Relaxed structures: Ga3Al2AsSb4

Biaxial strain was applied to Ga3Al2AsSb4 in the (001) plane. Positive strain is tensile. Indices refer to the conventional cell of the ordered crystal (Cm). The atoms and the rest of the lattice relaxed, so that the only stress is the imposed one.

Ga3Al2AsSb4 (Cm), -1% biaxial strain in the (001) plane, relaxed in PBEsol (VASP):
{"group": "Cm", "cell": {"a": 14.02, "b": 4.24, "c": 10.473, "beta": 118.88}, "sites": [["Al", "2a", 0.203, 0, 0.8035], ["Al", "2a", 0.3974, 0, 0.5833], ["As", "2a", 0.3987, 0, 0.3486], ["Ga", "2a", 0.0035, 0, 0.9989], ["Ga", "2a", 0.0884, 0.5, 0.3966], ["Ga", "2a", 0.3089, 0.5, 0.2161], ["Sb", "2a", 0.1028, 0.5, 0.1541], ["Sb", "2a", 0.1955, 0, 0.5449], ["Sb", "2a", 0.3046, 0.5, 0.9609], ["Sb", "2a", 0.4972, 0.5, 0.7432]]}

Ga3Al2AsSb4 (Cm), -2% biaxial strain in the (001) plane, relaxed in PBEsol (VASP):
{"group": "Cm", "cell": {"a": 13.879, "b": 4.198, "c": 10.491, "beta": 118.21}, "sites": [["Al", "2a", 0.2034, 0, 0.8032], ["Al", "2a", 0.3977, 0, 0.583], ["As", "2a", 0.3985, 0, 0.3488], ["Ga", "2a", 0.0037, 0, 0.9984], ["Ga", "2a", 0.0886, 0.5, 0.3961], ["Ga", "2a", 0.309, 0.5, 0.2161], ["Sb", "2a", 0.1025, 0.5, 0.154], ["Sb", "2a", 0.1953, 0, 0.5452], ["Sb", "2a", 0.3042, 0.5, 0.9615], ["Sb", "2a", 0.4971, 0.5, 0.7436]]}

Ga3Al2AsSb4 (Cm), -3% biaxial strain in the (001) plane, relaxed in PBEsol (VASP):
{"group": "Cm", "cell": {"a": 13.737, "b": 4.155, "c": 10.512, "beta": 117.56}, "sites": [["Al", "2a", 0.2038, 0, 0.8029], ["Al", "2a", 0.398, 0, 0.5828], ["As", "2a", 0.3983, 0, 0.3491], ["Ga", "2a", 0.0037, 0, 0.9978], ["Ga", "2a", 0.0889, 0.5, 0.3956], ["Ga", "2a", 0.3092, 0.5, 0.2162], ["Sb", "2a", 0.1022, 0.5, 0.154], ["Sb", "2a", 0.1951, 0, 0.5455], ["Sb", "2a", 0.3038, 0.5, 0.9622], ["Sb", "2a", 0.4969, 0.5, 0.744]]}

Ga3Al2AsSb4 (Cm), -3% biaxial strain in the (001) plane, other dimensions held, relaxed in PBEsol (VASP):
{"group": "Cm", "cell": {"a": 13.737, "b": 4.155, "c": 10.384, "beta": 118.81}, "sites": [["Al", "2a", 0.2036, 0, 0.8032], ["Al", "2a", 0.3975, 0, 0.5823], ["As", "2a", 0.3983, 0, 0.3484], ["Ga", "2a", 0.0037, 0, 0.9981], ["Ga", "2a", 0.0884, 0.5, 0.3958], ["Ga", "2a", 0.3092, 0.5, 0.2164], ["Sb", "2a", 0.1026, 0.5, 0.1544], ["Sb", "2a", 0.1955, 0, 0.5455], ["Sb", "2a", 0.3044, 0.5, 0.9623], ["Sb", "2a", 0.4969, 0.5, 0.7436]]}
